Relaxed structures: GeO2

In GeO2, one Ge atom in 9 was replaced by V or Fe. All runs used one cell of 27 atoms, in which the atoms and the lattice relaxed.

V substituting for Ge in GeO2 (P3121), 1 in 9, spin-polarized, relaxed in HSE06:
27
Lattice="5.0776 0.0095 5.6923 -2.5349 4.4771 5.6962 -2.5405 -4.4676 5.6865" pbc="T T T"
Ge -1.141 2.044 3.778
O 0.496 1.807 4.315
O -2.062 2.623 5.141
O 0.477 -1.826 5.19
Ge -1.173 -2.008 5.715
O 3.348 -0.516 6.23
O -1.759 -0.461 6.252
O 1.331 1.287 7.003
O -1.289 -3.116 7.063
Ge -2.767 0.01 7.599
Ge 2.36 0.009 7.567
O 1.315 -1.254 8.142
O -1.281 3.132 8.152
O 0.752 -3.874 8.919
O 3.361 0.515 8.902
O -1.788 0.488 8.962
Ge 1.403 -2.366 9.478
Ge -1.19 2.028 9.507
O 3.036 -2.605 10.022
O 0.459 1.812 10.025
O 0.494 -1.765 10.84
Ge -1.14 -2.053 11.364
Ge 1.38 2.41 11.38
O -1.82 -0.566 11.945
O 1.281 1.305 12.728
V -2.808 0.012 13.297
O 1.288 -1.28 13.834

V substituting for Ge in GeO2 (P3121), 1 in 9, spin-polarized, relaxed in PBEsol:
27
Lattice="5.0093 0.0092 5.6855 -2.5057 4.3903 5.6936 -2.5069 -4.3739 5.6802" pbc="T T T"
Ge -1.125 1.986 3.785
O 0.541 1.747 4.283
O 0.525 -1.736 5.217
O -1.982 2.624 5.182
Ge -1.151 -1.941 5.705
O -1.755 -0.369 6.198
O 3.29 -0.413 6.182
O -1.303 -3.005 7.109
O 1.246 1.321 7.06
Ge -2.762 0.017 7.592
Ge 2.292 0.012 7.568
O 1.235 -1.289 8.082
O -1.309 3.028 8.082
O 0.75 -3.916 8.948
O -1.777 0.406 8.998
O 3.295 0.425 8.955
Ge 1.402 -2.367 9.461
Ge -1.174 1.977 9.5
O 3.064 -2.6 9.969
O 0.504 1.754 9.976
O 0.556 -1.724 10.865
Ge -1.108 -1.978 11.356
Ge 1.363 2.4 11.369
O -1.775 -0.44 11.886
O 1.196 1.334 12.763
V -2.784 0.012 13.272
O 1.206 -1.297 13.772

V substituting for Ge in GeO2 (P3121), 1 in 9, spin-polarized, relaxed in r2SCAN:
27
Lattice="5.0011 0.0092 5.6695 -2.5021 4.3807 5.6781 -2.5033 -4.3644 5.6647" pbc="T T T"
Ge -1.125 1.982 3.774
O 0.526 1.748 4.285
O 0.515 -1.741 5.197
O -1.992 2.618 5.154
Ge -1.15 -1.933 5.689
O -1.753 -0.376 6.192
O 3.276 -0.423 6.179
O 1.249 1.315 7.029
O -1.305 -2.997 7.074
Ge 2.28 0.012 7.549
Ge -2.759 0.018 7.571
O 1.239 -1.283 8.074
O -1.311 3.018 8.077
O 0.783 -3.915 8.914
O 3.278 0.44 8.921
O -1.78 0.415 8.966
Ge 1.402 -2.369 9.433
Ge -1.175 1.969 9.479
O 3.053 -2.576 9.946
O 0.49 1.758 9.962
O 0.545 -1.741 10.823
Ge -1.107 -1.973 11.324
Ge 1.359 2.399 11.338
O -1.742 -0.437 11.855
O 1.206 1.328 12.715
V -2.777 0.01 13.234
O 1.216 -1.29 13.742

Fe substituting for Ge in GeO2 (P3121), 1 in 9, spin-polarized, relaxed in HSE06:
27
Lattice="5.0717 0.0082 5.748 -2.5212 4.4246 5.7417 -2.5297 -4.4225 5.7365" pbc="T T T"
Ge -1.168 2.02 3.809
O 0.451 1.727 4.37
O 0.467 -1.704 5.072
O -2.073 2.656 5.155
Ge -1.138 -1.947 5.688
O 3.306 -0.498 6.305
O -1.759 -0.422 6.263
O -1.079 -2.982 7.093
O 1.297 1.301 7.087
Ge 2.312 0.005 7.647
Ge -2.71 -0.006 7.668
O 1.292 -1.28 8.22
O -1.004 2.966 8.18
O -1.724 0.413 9.045
O 3.31 0.495 8.991
O 0.657 -3.881 9.102
Ge 1.327 -2.351 9.601
Ge -1.091 1.941 9.588
O 2.959 -2.616 10.16
O 0.488 1.652 10.243
O 0.425 -1.702 10.945
Ge -1.207 -2.03 11.461
Ge 1.403 2.386 11.53
O -1.888 -0.495 11.939
O 1.377 1.353 12.935
Fe -2.75 0.018 13.395
O 1.328 -1.299 13.933

Fe substituting for Ge in GeO2 (P3121), 1 in 9, spin-polarized, relaxed in PBEsol:
27
Lattice="5.0018 0.016 5.734 -2.4872 4.3679 5.7344 -2.498 -4.3543 5.7192" pbc="T T T"
Ge -1.139 1.971 3.802
O 0.506 1.68 4.329
O 0.522 -1.65 5.101
O -1.982 2.659 5.182
Ge -1.117 -1.89 5.67
O 3.255 -0.413 6.241
O -1.749 -0.335 6.198
O -1.106 -2.881 7.126
O 1.229 1.334 7.126
Ge -2.697 -0.001 7.646
Ge 2.262 0.012 7.631
O -1.033 2.895 8.118
O 1.22 -1.294 8.156
O 3.271 0.421 9.014
O 0.621 -3.878 9.114
O -1.711 0.341 9.064
Ge 1.309 -2.328 9.58
Ge -1.067 1.896 9.566
O 2.97 -2.604 10.094
O 0.546 1.606 10.175
O 0.472 -1.632 10.963
Ge -1.188 -1.961 11.44
Ge 1.395 2.387 11.501
O -1.885 -0.408 11.886
O 1.307 1.394 12.952
Fe -2.749 0.037 13.37
O 1.257 -1.312 13.847

Fe substituting for Ge in GeO2 (P3121), 1 in 9, spin-polarized, relaxed in r2SCAN:
27
Lattice="4.9956 0.013 5.7166 -2.4859 4.3619 5.7162 -2.4937 -4.3491 5.703" pbc="T T T"
Ge -1.136 1.969 3.792
O 0.496 1.685 4.329
O 0.517 -1.665 5.084
O -1.991 2.645 5.157
Ge -1.112 -1.885 5.657
O 3.255 -0.427 6.239
O -1.744 -0.346 6.19
O -1.113 -2.874 7.102
O 1.241 1.324 7.092
Ge -2.698 -0.001 7.62
Ge 2.259 0.009 7.61
O 1.233 -1.293 8.143
O -1.053 2.888 8.098
O -1.713 0.354 9.023
O 3.263 0.432 8.979
O 0.634 -3.875 9.089
Ge 1.315 -2.333 9.55
Ge -1.07 1.893 9.536
O 2.965 -2.592 10.074
O 0.535 1.625 10.142
O 0.468 -1.644 10.917
Ge -1.179 -1.96 11.407
Ge 1.391 2.384 11.463
O -1.87 -0.416 11.852
O 1.304 1.374 12.89
Fe -2.753 0.033 13.33
O 1.265 -1.307 13.819
